Relaxed structures: MnHfF6

One point defect at a time was put into MnHfF6: Hf-on-Mn antisite; Mn-on-Hf antisite; Hf interstitial. The perfect cell has 32 atoms. Its lattice was held, and the atoms relaxed.

MnHfF6 (Fm-3m), spin-polarized, relaxed in r2SCAN+rVV10:
{"group": "Fm-3m", "cell": {"a": 8.192}, "sites": [["F", "24e", 0, 0, 0.256], ["Hf", "4b", 0, 0, 0.5], ["Mn", "4a", 0, 0, 0]]}

A neutral Hf-on-Mn antisite in MnHfF6 (Fm-3m), 32-atom cell, spin-polarized, relaxed in r2SCAN:
{"group": "Pm-3m", "cell": {"a": 8.207}, "sites": [["F", "6e", 0, 0, 0.2538], ["F", "6f", 0.2563, 0.5, 0.5], ["F", "12h", 0, 0.2449, 0.5], ["Hf", "1a", 0, 0, 0], ["Hf", "1b", 0.5, 0.5, 0.5], ["Hf", "3d", 0, 0, 0.5], ["Mn", "3c", 0, 0.5, 0.5]]}

A neutral Hf-on-Mn antisite in MnHfF6 (Fm-3m), 32-atom cell, spin-polarized, relaxed in PBEsol:
{"group": "Pm-3m", "cell": {"a": 8.194}, "sites": [["F", "6e", 0, 0, 0.2521], ["F", "6f", 0.2559, 0.5, 0.5], ["F", "12h", 0, 0.2439, 0.5], ["Hf", "1a", 0, 0, 0], ["Hf", "1b", 0.5, 0.5, 0.5], ["Hf", "3d", 0, 0, 0.5], ["Mn", "3c", 0, 0.5, 0.5]]}

A neutral Hf-on-Mn antisite in MnHfF6 (Fm-3m), 32-atom cell, spin-polarized, relaxed in r2SCAN+rVV10:
{"group": "Pm-3m", "cell": {"a": 8.192}, "sites": [["F", "6e", 0, 0, 0.2537], ["F", "6f", 0.2561, 0.5, 0.5], ["F", "12h", 0, 0.245, 0.5], ["Hf", "1a", 0, 0, 0], ["Hf", "1b", 0.5, 0.5, 0.5], ["Hf", "3d", 0, 0, 0.5], ["Mn", "3c", 0, 0.5, 0.5]]}

A neutral Mn-on-Hf antisite in MnHfF6 (Fm-3m), 32-atom cell, spin-polarized, relaxed in r2SCAN:
{"group": "Pm-3m", "cell": {"a": 8.207}, "sites": [["F", "6e", 0, 0, 0.2565], ["F", "6f", 0.271, 0.5, 0.5], ["F", "12h", 0, 0.245, 0.5], ["Hf", "3d", 0, 0, 0.5], ["Mn", "1a", 0, 0, 0], ["Mn", "1b", 0.5, 0.5, 0.5], ["Mn", "3c", 0, 0.5, 0.5]]}

A neutral Mn-on-Hf antisite in MnHfF6 (Fm-3m), 32-atom cell, spin-polarized, relaxed in PBEsol:
{"group": "Pm-3m", "cell": {"a": 8.194}, "sites": [["F", "6e", 0, 0, 0.2562], ["F", "6f", 0.2677, 0.5, 0.5], ["F", "12h", 0, 0.2454, 0.5], ["Hf", "3d", 0, 0, 0.5], ["Mn", "1a", 0, 0, 0], ["Mn", "1b", 0.5, 0.5, 0.5], ["Mn", "3c", 0, 0.5, 0.5]]}

A neutral Mn-on-Hf antisite in MnHfF6 (Fm-3m), 32-atom cell, spin-polarized, relaxed in r2SCAN+rVV10:
{"group": "Pm-3m", "cell": {"a": 8.192}, "sites": [["F", "6e", 0, 0, 0.2563], ["F", "6f", 0.2702, 0.5, 0.5], ["F", "12h", 0, 0.2452, 0.5], ["Hf", "3d", 0, 0, 0.5], ["Mn", "1a", 0, 0, 0], ["Mn", "1b", 0.5, 0.5, 0.5], ["Mn", "3c", 0, 0.5, 0.5]]}

A neutral Hf interstitial in MnHfF6 (Fm-3m), 32-atom cell, spin-polarized, relaxed in r2SCAN:
{"group": "P-43m", "cell": {"a": 8.207}, "sites": [["F", "12i", 0.0179, 0.255, 0.255], ["F", "12i", 0.2424, 0.2424, 0.5086], ["Hf", "1b", 0.5, 0.5, 0.5], ["Hf", "4e", 0.2632, 0.2632, 0.2632], ["Mn", "4e", 0.2316, 0.2316, 0.7684]]}

A neutral Hf interstitial in MnHfF6 (Fm-3m), 32-atom cell, spin-polarized, relaxed in PBEsol:
{"group": "P-43m", "cell": {"a": 8.194}, "sites": [["F", "12i", 0.0084, 0.2482, 0.2482], ["F", "12i", 0.2358, 0.2358, 0.498], ["Hf", "1b", 0.5, 0.5, 0.5], ["Hf", "4e", 0.2519, 0.2519, 0.2519], ["Mn", "4e", 0.2434, 0.2434, 0.7566]]}

A neutral Hf interstitial in MnHfF6 (Fm-3m), 32-atom cell, spin-polarized, relaxed in r2SCAN+rVV10:
{"group": "P-43m", "cell": {"a": 8.192}, "sites": [["F", "12i", 0.0181, 0.2554, 0.2554], ["F", "12i", 0.2425, 0.2425, 0.5092], ["Hf", "1b", 0.5, 0.5, 0.5], ["Hf", "4e", 0.2637, 0.2637, 0.2637], ["Mn", "4e", 0.2312, 0.2312, 0.7688]]}
